Relaxed structures: Sn2Ge5Si

One point defect at a time was put into Sn2Ge5Si: Ge vacancy (site 1 of 5); Ge-on-Sn antisite (next to 1 Ge and 3 Sn). The perfect cell has 32 atoms. Its lattice was held, and the atoms relaxed.

A neutral Ge vacancy (site 1 of 5) in Sn2Ge5Si (R3m), 32-atom cell, relaxed in PBEsol (GPAW):
{"group": "R3m", "cell": {"a": 8.244, "c": 41.258}, "sites": [["Ge", "3a", 0, 0, 0.2503], ["Ge", "3a", 0, 0, 0.3104], ["Ge", "3a", 0, 0, 0.5027], ["Ge", "3a", 0, 0, 0.5642], ["Ge", "9b", 0.0003, 0.5001, 0.2513], ["Ge", "9b", 0.0012, 0.5006, 0.5652], ["Ge", "9b", 0.1677, 0.3354, 0.838], ["Ge", "9b", 0.1682, 0.3364, 0.3293], ["Ge", "9b", 0.1698, 0.3396, 0.6455], ["Si", "3a", 0, 0, 0.82], ["Si", "9b", 0.0024, 0.5012, 0.8186], ["Sn", "3a", 0, 0, 0.011], ["Sn", "3a", 0, 0, 0.7567], ["Sn", "9b", 0.0258, 0.5129, 0.0605], ["Sn", "9b", 0.081, 0.5405, 0.7552]]}

A neutral Ge-on-Sn antisite (next to 1 Ge and 3 Sn) in Sn2Ge5Si (R3m), 32-atom cell, relaxed in PBEsol (GPAW):
{"group": "R3m", "cell": {"a": 8.244, "c": 41.258}, "sites": [["Ge", "3a", 0, 0, 0.0588], ["Ge", "3a", 0, 0, 0.2487], ["Ge", "3a", 0, 0, 0.3088], ["Ge", "3a", 0, 0, 0.5022], ["Ge", "3a", 0, 0, 0.5631], ["Ge", "3a", 0, 0, 0.9975], ["Ge", "9b", 0.1667, 0.3334, 0.8964], ["Ge", "9b", 0.1671, 0.3342, 0.8362], ["Ge", "9b", 0.1672, 0.3344, 0.3272], ["Ge", "9b", 0.1673, 0.3347, 0.5823], ["Ge", "9b", 0.1683, 0.3366, 0.6426], ["Si", "3a", 0, 0, 0.819], ["Si", "9b", 0.0018, 0.5009, 0.818], ["Sn", "3a", 0, 0, 0.7564], ["Sn", "9b", 0.0013, 0.5007, 0.0577], ["Sn", "9b", 0.0131, 0.5065, 0.7549]]}
